Tetragonal Nb2TaCN2 from first principles

Nb2TaCN2 was built from Nb2VCN2 (I4mm; itself made from NbN by substitution) by replacing V by Ta.

We optimised the atoms and lattice with plane-wave r2SCAN in VASP, keeping the symmetry. For comparison we relaxed it with PBEsol (VASP) and the machine-learned potential SevenNet-l3i5.

Computing times, on virtual CPUs of a shared Intel Xeon server
Method | k-points | One run
r2SCAN (VASP) | 12×12×12 | not given
r2SCAN (GPAW) | 12×12×12 | 14 min on 8 CPUs
PBEsol (VASP) | 12×12×12 | not given
MS2 (VASP) | 12×12×12 | not given
SevenNet-l3i5 | n/a | under 1 s on 1 CPU
One run is the wall time to compute the 6-atom cell from scratch, at fixed geometry with those k-points, plus any analysis of its bands, orbitals and charges, which differs between methods.

The formation energy's elemental references include diamond-cubic C. The density of states is a broadened average over interpolated bands, and can be 20% or more from the value at the Fermi level itself.

data_Nb2TaCN2
_symmetry_space_group_name_H-M 'I4mm'
_symmetry_Int_Tables_number 107
_cell_length_a 3.135
_cell_length_b 3.135
_cell_length_c 13.393
_cell_angle_alpha 90
_cell_angle_beta 90
_cell_angle_gamma 90
loop_
_atom_site_label
_atom_site_fract_x
_atom_site_fract_y
_atom_site_fract_z
C1 0 0 0.3303
N1 0 0 0.0066
N2 0 0 0.6639
Ta1 0 0 0.1759
Nb1 0 0 0.836
Nb2 0 0 0.4873

Property | Method and value
Formation energy (eV/atom) | r2SCAN gives −0.998, PBEsol gives −1.008, SevenNet-l3i5 gives −0.831
Volume per atom (Å³) | r2SCAN gives 10.97, PBEsol gives 10.70, SevenNet-l3i5 gives 11.15
Bulk modulus (GPa) | SevenNet-l3i5 gives 277
Density of states at E_F (states/eV per atom) | r2SCAN gives 0.40, PBEsol gives 0.43

It has no band gap in r2SCAN, and the states at the Fermi level are mainly Nb d and Ta d.

At 0 K, SevenNet-l3i5 finds no imaginary vibration in a supercell of 24 atoms.